Relaxed structures: Mg3IrAu2

In Mg3IrAu2, one Mg atom in 12 (next to 4 Au, 4 Ir and 6 Mg) was replaced by Zn, Cd or In. All runs used one cell of 24 atoms, in which the atoms and the lattice relaxed.

Mg3IrAu2 (P4/mmm), relaxed in BEEF-vdW (VASP):
{"group": "P4/mmm", "cell": {"a": 3.222, "c": 10.039}, "sites": [["Au", "2h", 0.5, 0.5, 0.1756], ["Ir", "1d", 0.5, 0.5, 0.5], ["Mg", "1a", 0, 0, 0], ["Mg", "2g", 0, 0, 0.3519]]}

Mg3IrAu2 (P4/mmm), relaxed in HSE06 (our DFT code):
{"group": "P4/mmm", "cell": {"a": 3.173, "c": 9.898}, "sites": [["Au", "2h", 0.5, 0.5, 0.1773], ["Ir", "1d", 0.5, 0.5, 0.5], ["Mg", "1a", 0, 0, 0], ["Mg", "2g", 0, 0, 0.3528]]}

Zn substituting for Mg (next to 4 Au, 4 Ir and 6 Mg) in Mg3IrAu2 (P4/mmm), 1 in 12, relaxed in r2SCAN (our DFT code):
{"group": "I4mm", "cell": {"a": 6.308, "c": 19.754}, "sites": [["Au", "8c", 0.2434, 0.2434, 0.0894], ["Au", "8c", 0.248, 0.248, 0.4119], ["Ir", "8c", 0.2487, 0.2487, 0.2484], ["Mg", "2a", 0, 0, 0.3239], ["Mg", "2a", 0, 0, 0.5041], ["Mg", "2a", 0, 0, 0.6742], ["Mg", "2a", 0, 0, 0.8239], ["Mg", "2a", 0, 0, 0.9979], ["Mg", "4b", 0, 0.5, 0.0005], ["Mg", "4b", 0, 0.5, 0.1748], ["Mg", "4b", 0, 0.5, 0.3237], ["Zn", "2a", 0, 0, 0.1798]]}

Zn substituting for Mg (next to 4 Au, 4 Ir and 6 Mg) in Mg3IrAu2 (P4/mmm), 1 in 12, relaxed in PBEsol (our DFT code):
{"group": "I4mm", "cell": {"a": 6.284, "c": 19.681}, "sites": [["Au", "8c", 0.243, 0.243, 0.0895], ["Au", "8c", 0.2481, 0.2481, 0.4119], ["Ir", "8c", 0.2483, 0.2483, 0.2483], ["Mg", "2a", 0, 0, 0.3245], ["Mg", "2a", 0, 0, 0.5041], ["Mg", "2a", 0, 0, 0.6737], ["Mg", "2a", 0, 0, 0.8242], ["Mg", "2a", 0, 0, 0.9979], ["Mg", "4b", 0, 0.5, 0.0006], ["Mg", "4b", 0, 0.5, 0.1743], ["Mg", "4b", 0, 0.5, 0.3241], ["Zn", "2a", 0, 0, 0.1788]]}

Zn substituting for Mg (next to 4 Au, 4 Ir and 6 Mg) in Mg3IrAu2 (P4/mmm), 1 in 12, relaxed in BEEF-vdW (VASP):
{"group": "I4mm", "cell": {"a": 6.418, "c": 20.081}, "sites": [["Au", "8c", 0.2454, 0.2454, 0.0887], ["Au", "8c", 0.2487, 0.2487, 0.4121], ["Ir", "8c", 0.2491, 0.2491, 0.2487], ["Mg", "2a", 0, 0, 0.3238], ["Mg", "2a", 0, 0, 0.5032], ["Mg", "2a", 0, 0, 0.6748], ["Mg", "2a", 0, 0, 0.8236], ["Mg", "2a", 0, 0, 0.9988], ["Mg", "4b", 0, 0.5, 0.0003], ["Mg", "4b", 0, 0.5, 0.1751], ["Mg", "4b", 0, 0.5, 0.3234], ["Zn", "2a", 0, 0, 0.1803]]}

Zn substituting for Mg (next to 4 Au, 4 Ir and 6 Mg) in Mg3IrAu2 (P4/mmm), 1 in 12, relaxed in HSE06 (our DFT code):
{"group": "I4mm", "cell": {"a": 6.318, "c": 19.814}, "sites": [["Au", "8c", 0.2444, 0.2444, 0.0899], ["Au", "8c", 0.2484, 0.2484, 0.4112], ["Ir", "8c", 0.2489, 0.2489, 0.2486], ["Mg", "2a", 0, 0, 0.3231], ["Mg", "2a", 0, 0, 0.5035], ["Mg", "2a", 0, 0, 0.6752], ["Mg", "2a", 0, 0, 0.823], ["Mg", "2a", 0, 0, 0.9984], ["Mg", "4b", 0, 0.5, 0.0004], ["Mg", "4b", 0, 0.5, 0.1757], ["Mg", "4b", 0, 0.5, 0.323], ["Zn", "2a", 0, 0, 0.1798]]}

Cd substituting for Mg (next to 4 Au, 4 Ir and 6 Mg) in Mg3IrAu2 (P4/mmm), 1 in 12, relaxed in r2SCAN (our DFT code):
{"group": "I4mm", "cell": {"a": 6.345, "c": 19.854}, "sites": [["Au", "8c", 0.2437, 0.2437, 0.5862], ["Au", "8c", 0.2493, 0.2493, 0.9122], ["Cd", "2a", 0, 0, 0.1713], ["Ir", "8c", 0.2483, 0.2483, 0.7517], ["Mg", "2a", 0, 0, 0.0008], ["Mg", "2a", 0, 0, 0.3246], ["Mg", "2a", 0, 0, 0.4982], ["Mg", "2a", 0, 0, 0.6772], ["Mg", "2a", 0, 0, 0.8258], ["Mg", "4b", 0, 0.5, 0.1763], ["Mg", "4b", 0, 0.5, 0.3252], ["Mg", "4b", 0, 0.5, 0.4995]]}

Cd substituting for Mg (next to 4 Au, 4 Ir and 6 Mg) in Mg3IrAu2 (P4/mmm), 1 in 12, relaxed in PBEsol (our DFT code):
{"group": "I4mm", "cell": {"a": 6.319, "c": 19.778}, "sites": [["Au", "8c", 0.2441, 0.2441, 0.5864], ["Au", "8c", 0.2492, 0.2492, 0.9122], ["Cd", "2a", 0, 0, 0.1711], ["Ir", "8c", 0.2487, 0.2487, 0.7515], ["Mg", "2a", 0, 0, 0.001], ["Mg", "2a", 0, 0, 0.3252], ["Mg", "2a", 0, 0, 0.4984], ["Mg", "2a", 0, 0, 0.6766], ["Mg", "2a", 0, 0, 0.8261], ["Mg", "4b", 0, 0.5, 0.1756], ["Mg", "4b", 0, 0.5, 0.3256], ["Mg", "4b", 0, 0.5, 0.4995]]}

Cd substituting for Mg (next to 4 Au, 4 Ir and 6 Mg) in Mg3IrAu2 (P4/mmm), 1 in 12, relaxed in BEEF-vdW (VASP):
{"group": "I4mm", "cell": {"a": 6.461, "c": 20.171}, "sites": [["Au", "8c", 0.2438, 0.2438, 0.5856], ["Au", "8c", 0.2499, 0.2499, 0.9124], ["Cd", "2a", 0, 0, 0.1723], ["Ir", "8c", 0.2467, 0.2467, 0.752], ["Mg", "2a", 0, 0, 0.0006], ["Mg", "2a", 0, 0, 0.3236], ["Mg", "2a", 0, 0, 0.4982], ["Mg", "2a", 0, 0, 0.677], ["Mg", "2a", 0, 0, 0.8261], ["Mg", "4b", 0, 0.5, 0.1767], ["Mg", "4b", 0, 0.5, 0.325], ["Mg", "4b", 0, 0.5, 0.4994]]}

Cd substituting for Mg (next to 4 Au, 4 Ir and 6 Mg) in Mg3IrAu2 (P4/mmm), 1 in 12, relaxed in HSE06 (our DFT code):
{"group": "I4mm", "cell": {"a": 6.361, "c": 19.865}, "sites": [["Au", "8c", 0.2435, 0.2435, 0.5868], ["Au", "8c", 0.2495, 0.2495, 0.9116], ["Cd", "2a", 0, 0, 0.1717], ["Ir", "8c", 0.248, 0.248, 0.7518], ["Mg", "2a", 0, 0, 0.0008], ["Mg", "2a", 0, 0, 0.3235], ["Mg", "2a", 0, 0, 0.4983], ["Mg", "2a", 0, 0, 0.6779], ["Mg", "2a", 0, 0, 0.8251], ["Mg", "4b", 0, 0.5, 0.1771], ["Mg", "4b", 0, 0.5, 0.3245], ["Mg", "4b", 0, 0.5, 0.4995]]}

In substituting for Mg (next to 4 Au, 4 Ir and 6 Mg) in Mg3IrAu2 (P4/mmm), 1 in 12, relaxed in r2SCAN (our DFT code):
{"group": "I4mm", "cell": {"a": 6.371, "c": 19.717}, "sites": [["Au", "8c", 0.245, 0.245, 0.5858], ["Au", "8c", 0.2491, 0.2491, 0.9125], ["In", "2a", 0, 0, 0.1744], ["Ir", "8c", 0.2481, 0.2481, 0.7511], ["Mg", "2a", 0, 0, 0.0003], ["Mg", "2a", 0, 0, 0.3268], ["Mg", "2a", 0, 0, 0.4984], ["Mg", "2a", 0, 0, 0.6757], ["Mg", "2a", 0, 0, 0.8267], ["Mg", "4b", 0, 0.5, 0.1752], ["Mg", "4b", 0, 0.5, 0.3257], ["Mg", "4b", 0, 0.5, 0.4993]]}

In substituting for Mg (next to 4 Au, 4 Ir and 6 Mg) in Mg3IrAu2 (P4/mmm), 1 in 12, relaxed in PBEsol (our DFT code):
{"group": "I4mm", "cell": {"a": 6.347, "c": 19.645}, "sites": [["Au", "8c", 0.2454, 0.2454, 0.586], ["Au", "8c", 0.2492, 0.2492, 0.9125], ["In", "2a", 0, 0, 0.1741], ["Ir", "8c", 0.248, 0.248, 0.751], ["Mg", "2a", 0, 0, 0.0003], ["Mg", "2a", 0, 0, 0.327], ["Mg", "2a", 0, 0, 0.4985], ["Mg", "2a", 0, 0, 0.675], ["Mg", "2a", 0, 0, 0.8271], ["Mg", "4b", 0, 0.5, 0.1747], ["Mg", "4b", 0, 0.5, 0.326], ["Mg", "4b", 0, 0.5, 0.4994]]}

In substituting for Mg (next to 4 Au, 4 Ir and 6 Mg) in Mg3IrAu2 (P4/mmm), 1 in 12, relaxed in BEEF-vdW (VASP):
{"group": "I4mm", "cell": {"a": 6.473, "c": 20.094}, "sites": [["Au", "8c", 0.2453, 0.2453, 0.5855], ["Au", "8c", 0.2496, 0.2496, 0.9126], ["In", "2a", 0, 0, 0.1755], ["Ir", "8c", 0.2473, 0.2473, 0.7511], ["Mg", "2a", 0, 0, 0.0002], ["Mg", "2a", 0, 0, 0.3261], ["Mg", "2a", 0, 0, 0.4986], ["Mg", "2a", 0, 0, 0.6757], ["Mg", "2a", 0, 0, 0.8264], ["Mg", "4b", 0, 0.5, 0.1756], ["Mg", "4b", 0, 0.5, 0.3252], ["Mg", "4b", 0, 0.5, 0.4994]]}

In substituting for Mg (next to 4 Au, 4 Ir and 6 Mg) in Mg3IrAu2 (P4/mmm), 1 in 12, relaxed in HSE06 (our DFT code):
{"group": "I4mm", "cell": {"a": 6.374, "c": 19.798}, "sites": [["Au", "8c", 0.245, 0.245, 0.5864], ["Au", "8c", 0.249, 0.249, 0.912], ["In", "2a", 0, 0, 0.1748], ["Ir", "8c", 0.2485, 0.2485, 0.751], ["Mg", "2a", 0, 0, 0.0003], ["Mg", "2a", 0, 0, 0.326], ["Mg", "2a", 0, 0, 0.4985], ["Mg", "2a", 0, 0, 0.6767], ["Mg", "2a", 0, 0, 0.8255], ["Mg", "4b", 0, 0.5, 0.1761], ["Mg", "4b", 0, 0.5, 0.3247], ["Mg", "4b", 0, 0.5, 0.4994]]}
